MgRuO3 (Pnma)

This crystal was modelled from MgFeO3 (R-3) by replacing Fe by Ru, then relaxing it anew from a structure of space group Pnma.

How was it computed?
We optimised the atoms and lattice with plane-wave PBE in VASP, keeping the symmetry. For comparison we relaxed it with the machine-learned potential MACE-MPA-0.

Computing times, on virtual CPUs of a shared server
Method | k-points | One run
PBE (VASP) | 6×4×6 | 5 min on 16 CPUs
r2SCAN+rVV10 (VASP) | 6×4×6 | 13 min on 16 CPUs
MACE-MPA-0 | n/a | under 1 s on 1 CPU
One run is the wall time to compute the 20-atom cell from scratch, at fixed geometry with those k-points, plus any analysis of its bands, orbitals and charges, which differs between methods.

PBE often misses the gap of magnetic compounds like this one. The spins were started parallel, and another order may lie lower.

Where are the atoms?
The crystal is orthorhombic (Pnma). Its primitive cell in fractional coordinates:
a, b, c = 5.274, 7.553, 5.13 Å; α, β, γ = 90°, 90°, 90°
O 0.5805 0.75 0.8707
O 0.9195 0.25 0.3707
O 0.0805 0.75 0.6293
O 0.4195 0.25 0.1293
O 0.3217 0.4334 0.6743
O 0.1783 0.5666 0.1743
O 0.8217 0.0666 0.8257
O 0.6783 0.9334 0.3257
O 0.3217 0.0666 0.6743
O 0.1783 0.9334 0.1743
O 0.6783 0.5666 0.3257
O 0.8217 0.4334 0.8257
Mg 0.0498 0.25 0.0029
Mg 0.4502 0.75 0.5029
Mg 0.5498 0.25 0.4971
Mg 0.9502 0.75 0.9971
Ru 0 0 0.5
Ru 0.5 0 0
Ru 0.5 0.5 0
Ru 0 0.5 0.5

What does the calculation predict?
Formation energy (eV/atom): PBE gives −1.618, MACE-MPA-0 gives −1.721
Spin moment per atom (μB): PBE gives 0.02
Volume per atom (Å³): PBE gives 10.22, MACE-MPA-0 gives 10.34
Bulk modulus (GPa): MACE-MPA-0 gives 180

It has no band gap in PBE, and the states at the Fermi level are mainly Ru d and O p. r2SCAN+rVV10 in the program VASP disagrees on the spin moment per atom, giving 0.40 μB.

What is known of its stability?
At 0 K, MACE-MPA-0 finds it unstable, with imaginary vibration at the zone centre (down to 78i cm⁻¹). In PBE another structure, of space group R-3, lies 5 meV/atom lower.